Relaxed structures: Cu2ZnSnS2Se2

In Cu2ZnSnS2Se2, every Sn atom was replaced by Si, Ti, Ge or Pb. Each began in the structure of Cu2ZnSnS2Se2, and the atoms and the lattice relaxed within its symmetry.

Cu2ZnSnS2Se2 (P1), relaxed in r2SCAN (VASP):
8
Lattice="0.0037 5.5528 0.0019 -2.5081 0 4.961 6.194 -2.7722 0.0369" pbc="T T T"
Cu -0.006 2.648 0.017
Se 4.321 1.366 0.537
Zn 2.423 0.034 1.348
S 0.658 1.484 1.864
Sn -1.26 0.074 2.492
S 3.009 -1.315 3.181
Cu 1.287 2.815 3.607
Se -0.616 4.084 4.436

Cu2ZnSiS2Se2 (P1), relaxed in PBEsol (VASP):
8
Lattice="0.0002 5.3713 0 -2.4048 -0.0001 4.8029 5.9166 -2.6853 0.0244" pbc="T T T"
Cu 5.905 -0.12 0.044
Se 4.155 1.441 0.639
Zn 2.313 0.017 1.305
S 0.48 1.331 1.858
Si -1.208 0.086 2.413
S 3.01 -1.388 3.025
Cu 1.221 2.705 3.478
Se -0.627 4.056 4.146

Cu2ZnTiS2Se2 (P1), relaxed in PBEsol (VASP):
8
Lattice="-0.0066 5.4113 -0.0043 -2.4523 -0.0008 4.8287 6.0642 -2.713 0.0405" pbc="T T T"
Cu 6.054 -0.174 0.048
Se 4.287 1.382 0.617
Zn 2.381 0.026 1.295
S 0.592 1.389 1.846
Ti -1.232 0.126 2.429
S 2.989 -1.353 3.058
Cu 1.239 2.723 3.541
Se -0.659 4.034 4.213

Cu2ZnGeS2Se2 (P1), relaxed in r2SCAN (VASP):
8
Lattice="0.0024 5.4522 0.0014 -2.4503 0.0001 4.8749 6.0308 -2.7234 0.0258" pbc="T T T"
Cu 6.025 -0.118 0.038
Se 4.224 1.423 0.613
Zn 2.358 0.026 1.325
S 0.54 1.385 1.867
Ge -1.231 0.078 2.449
S 3.018 -1.372 3.084
Cu 1.244 2.748 3.537
Se -0.622 4.089 4.258

Cu2ZnGeS2Se2 (P1), relaxed in PBEsol (VASP):
8
Lattice="0.0017 5.4155 0.0009 -2.4344 0.0001 4.8438 6.0072 -2.7058 0.0336" pbc="T T T"
Cu 5.998 -0.117 0.05
Se 4.208 1.405 0.592
Zn 2.349 0.023 1.324
S 0.552 1.393 1.85
Ge -1.222 0.079 2.433
S 2.997 -1.353 3.085
Cu 1.245 2.733 3.514
Se -0.613 4.039 4.243

Cu2ZnPbS2Se2 (P1), relaxed in PBEsol (VASP):
8
Lattice="0.0034 5.5692 0.0012 -2.5324 -0.0004 4.9827 6.2531 -2.7809 0.037" pbc="T T T"
Cu -0.002 2.666 0.007
Se 4.351 1.288 0.441
Zn 2.448 0.031 1.36
S 0.764 1.581 1.82
Pb -1.27 0.082 2.501
S 2.926 -1.251 3.255
Cu 1.29 2.818 3.634
Se -0.599 4.004 4.537

Cu2ZnGeS2Se2 (P1), held on the lattice of Cu2ZnSnS2Se2, relaxed in r2SCAN (VASP):
8
Lattice="0.0035 5.5535 0.0021 -2.5084 0.0003 4.9601 6.1943 -2.7728 0.0365" pbc="T T T"
Cu -0.007 2.654 0.018
Se 4.338 1.455 0.644
Zn 2.424 0.026 1.35
S 0.552 1.401 1.906
Ge -1.26 0.082 2.491
S 3.113 -1.404 3.143
Cu 1.288 2.805 3.6
Se -0.632 4.172 4.326

Cu2ZnGeS2Se2 (P1), held on the lattice of Cu2ZnSnS2Se2, relaxed in PBEsol (VASP):
8
Lattice="0.0038 5.5142 0.0011 -2.4918 -0.0007 4.928 6.1614 -2.7529 0.0409" pbc="T T T"
Cu 6.155 -0.114 0.054
Se 4.319 1.433 0.617
Zn 2.412 0.026 1.348
S 0.563 1.416 1.885
Ge -1.251 0.083 2.476
S 3.078 -1.385 3.144
Cu 1.283 2.781 3.579
Se -0.622 4.117 4.311
